Monoclinic V2WO8 from first principles

The starting structure is that of V2MoO8 (Cm), with Mo replaced by W.

VASP relaxed the atoms and the lattice in PBE+U, with PBE PAW potentials (O, V_pv, W_sv), a 520 eV cutoff, Gaussian smearing of 0.05 eV, U = 3.25 eV on V d, U = 6.2 eV on W d and 6×6×6 k-points along the computed cell's own vectors. r2SCAN was run once at that geometry, with no U, from the same starting spins. The spins are collinear and spin–orbit coupling is left out, so no moment has an orbital part. An atom's moment is the part within a sphere round it, so the atoms' moments needn't add up to the cell's.

Computing times, on virtual CPUs of a shared Intel Xeon server
Method | k-points | Work | Runs | Total CPU time
PBE+U (VASP) | 6×6×6 | 1 cell of 11 atoms, relaxed | 6 | 3.7 h
r2SCAN (VASP) | 6×6×6 | 1 cell of 11 atoms, fixed geometry | 1 | 40 min
A total includes any relaxation, mostly from another method's geometry, and further runs for band edges, spin states, other properties or references, whose cells and meshes can differ.

The PBE+U formation energy is against the pure elements, each relaxed by the same method but with no U on V or W. It includes the fitted corrections of Wang et al. (2021) that the Materials Project uses: −0.687 eV for each O, −1.700 eV for each V and −4.438 eV for each W. In a test on known compounds, such values lay typically 0.05 eV per atom from measured enthalpies, and over 0.18 in one case of ten. It doesn't show whether the crystal is stable against other compounds.

The crystal is monoclinic (Cm). Its 11-atom cell in extended XYZ format, in Å:
11
Lattice="0 3.7716 0 -0.0111 0 3.9966 9.7221 -1.8858 0.0032" pbc="T T T"
O 6.152 0 3.944
O 4.56 1.886 3.993
O 6.546 1.886 1.978
O 4.173 0 1.961
O 8.297 1.886 3.955
O 2.419 0 3.968
O 0.502 0 1.952
O 0.497 1.886 3.987
V 6.527 1.886 3.603
V 4.199 0 0.335
W 0.499 0 3.772

Spin moments in μB, in the same order of atoms:
PBE+U: 0.00 0.00 0.00 0.00 0.00 0.00 0.00 0.00 0.00 0.00 0.00
r2SCAN: 0.00 0.00 0.00 0.00 0.00 0.00 0.00 0.00 0.00 0.00 0.00

Property | Method and value
Net spin moment of the 11-atom cell | PBE+U gives 0.00 μB, r2SCAN gives 0.00 μB
Formation energy | PBE+U gives −2.239 eV/atom
Volume | PBE+U gives 13.32 Å³ per atom

In PBE+U the state given has no atom with a moment of 0.1 μB or more, and a gap at the computed k-points. Its spins started with sizes of 3 μB on V and 0.6 μB on W. The crystal was first relaxed from a start with parallel spins, and two other patterns of signs were then tried at that geometry. Both ended with much the same moments as the first. An order that wasn't tried may lie lower. The relaxation kept the symmetry of the atoms and their starting spins. Any distortions of under 0.02 Å were then averaged out.